Monoclinic Ta3NbC5 from first principles

This crystal was built from Ta4N5 (I4/m) by replacing 25% of the Ta by Nb in an ordered pattern, then replacing N by C.

How was it computed?
VASP relaxed the cell in r2SCAN, with PBE PAW potentials (C, Nb_sv, Ta_pv), a 520 eV cutoff, Gaussian smearing of 0.1 eV. A copy was also relaxed with PBEsol (Quantum ESPRESSO) and the machine-learned potential MACE-MPA-0.

Computing times, on virtual CPUs of a shared Intel Xeon server
Method | k-points | One run
r2SCAN (VASP) | 9×9×9 | not given
r2SCAN (GPAW) | 9×9×9 | 28 min on 8 CPUs
PBEsol (Quantum ESPRESSO) | 9×9×9 | not given
OFR2 (VASP) | 9×9×9 | not given
MACE-MPA-0 | n/a | under 1 s on 1 CPU
PBEsol+DMFT (w2dynamics) | 10×10×10 | not given
One run is the wall time to compute the 9-atom cell from scratch, at fixed geometry with those k-points, plus any analysis of its bands, orbitals and charges, which differs between methods. DMFT's k-points and times are for primitive cells, which can have fewer atoms, and one run covers its bands and all the iterations of its loop.

The formation energy's elemental references include diamond-cubic C. The density of states is a broadened average over interpolated bands, and can be 20% or more from the value at the Fermi level itself.

Where are the atoms?
Monoclinic, Cm (No. 8), with a = 9.973 Å, b = 4.378 Å, c = 7.053 Å, β = 134.9°
C 2a (0.000, 0, 0.001), 2a (0.391, 0, 0.200), 2a (0.606, 0, 0.799), 2a (0.810, 0, 0.416), 2a (0.190, 0, 0.583)
Nb 2a (0.710, 0, 0.605)
Ta 2a (0.292, 0, 0.397), 2a (0.895, 0, 0.186), 2a (0.105, 0, 0.813)

What does the calculation predict?
Property | Method and value
Formation energy (eV/atom) | r2SCAN gives −0.249, PBEsol gives −0.138, MACE-MPA-0 gives −0.191
Volume per atom (Å³) | r2SCAN gives 12.11, PBEsol gives 11.81, MACE-MPA-0 gives 12.29
Bulk modulus (GPa) | MACE-MPA-0 gives 225
Density of states at E_F (states/eV per atom) | r2SCAN gives 0.35, PBEsol gives 0.40

It has no band gap in r2SCAN, and the states at the Fermi level are mainly C p and Ta d. Dynamical mean-field theory (PBEsol+DMFT in w2dynamics; U = 3.1 eV and J = 0.48 eV on Nb d) describes the paramagnet at 600 K. Such results depend on U and J. The paramagnet is a Fermi liquid. It has a mass enhancement of 1.0 and no large unscreened d moment.

What is known of its stability?
At 0 K, MACE-MPA-0 finds no imaginary vibration in a supercell of 72 atoms.